Relaxed structures: W3MoO12

Biaxial strain was applied to W3MoO12 in the (11-20) plane. Positive strain is tensile. Indices refer to the conventional cell of the ordered crystal (R-3). On the cubic axes of the simpler crystal in which Mo and W aren't told apart, (11-20) is of the type {110}. The atoms and the rest of the lattice relaxed, so that the only stress is the imposed one.

W3MoO12 (R-3), -1% biaxial strain in the (11-20) plane, relaxed in PBE (VASP):
{"group": "P-1", "cell": {"a": 6.568, "b": 6.568, "c": 6.607, "alpha": 109.38, "beta": 109.32, "gamma": 109.47}, "sites": [["Mo", "1c", 0, 0.5, 0], ["O", "2i", 0.0339, 0.774, 0.2587], ["O", "2i", 0.2267, 0.2745, 0.5012], ["O", "2i", 0.227, 0.7259, 0.9542], ["O", "2i", 0.2711, 0.5104, 0.2381], ["O", "2i", 0.2721, 0.0338, 0.7616], ["O", "2i", 0.4843, 0.2248, 0.2595], ["W", "1b", 0, 0, 0.5], ["W", "1d", 0.5, 0, 0], ["W", "1h", 0.5, 0.5, 0.5]]}

W3MoO12 (R-3), +1% biaxial strain in the (11-20) plane, relaxed in PBE (VASP):
{"group": "P-1", "cell": {"a": 6.624, "b": 6.625, "c": 6.701, "alpha": 109.71, "beta": 109.7, "gamma": 108.53}, "sites": [["Mo", "1h", 0.5, 0.5, 0.5], ["O", "2i", 0.0027, 0.7495, 0.2528], ["O", "2i", 0.2494, 0.7503, 0.9997], ["O", "2i", 0.2495, 0.2497, 0.4991], ["O", "2i", 0.2507, 0.0034, 0.753], ["O", "2i", 0.2513, 0.4976, 0.2478], ["O", "2i", 0.4969, 0.749, 0.7464], ["W", "1b", 0, 0, 0.5], ["W", "1c", 0, 0.5, 0], ["W", "1d", 0.5, 0, 0]]}

W3MoO12 (R-3), +2% biaxial strain in the (11-20) plane, relaxed in PBE (VASP):
{"group": "P-1", "cell": {"a": 6.613, "b": 6.614, "c": 6.767, "alpha": 109.95, "beta": 109.94, "gamma": 107.58}, "sites": [["Mo", "1h", 0.5, 0.5, 0.5], ["O", "2i", 0.001, 0.7494, 0.2504], ["O", "2i", 0.2494, 0.2489, 0.5004], ["O", "2i", 0.2503, 0.0008, 0.7517], ["O", "2i", 0.2503, 0.75, 0.0002], ["O", "2i", 0.2508, 0.4987, 0.2501], ["O", "2i", 0.4989, 0.7489, 0.7478], ["W", "1b", 0, 0, 0.5], ["W", "1c", 0, 0.5, 0], ["W", "1d", 0.5, 0, 0]]}

W3MoO12 (R-3), +2% biaxial strain in the (11-20) plane, other dimensions held, relaxed in PBE (VASP):
{"group": "P-1", "cell": {"a": 6.679, "b": 6.679, "c": 6.767, "alpha": 109.74, "beta": 109.74, "gamma": 108.4}, "sites": [["Mo", "1h", 0.5, 0.5, 0.5], ["O", "2i", 0.0002, 0.2503, 0.7504], ["O", "2i", 0.2499, 0.2497, 0.5003], ["O", "2i", 0.25, 0.9997, 0.7502], ["O", "2i", 0.2502, 0.75, 0.0003], ["O", "2i", 0.2505, 0.4999, 0.2508], ["O", "2i", 0.4999, 0.2507, 0.2506], ["W", "1b", 0, 0, 0.5], ["W", "1c", 0, 0.5, 0], ["W", "1d", 0.5, 0, 0]]}
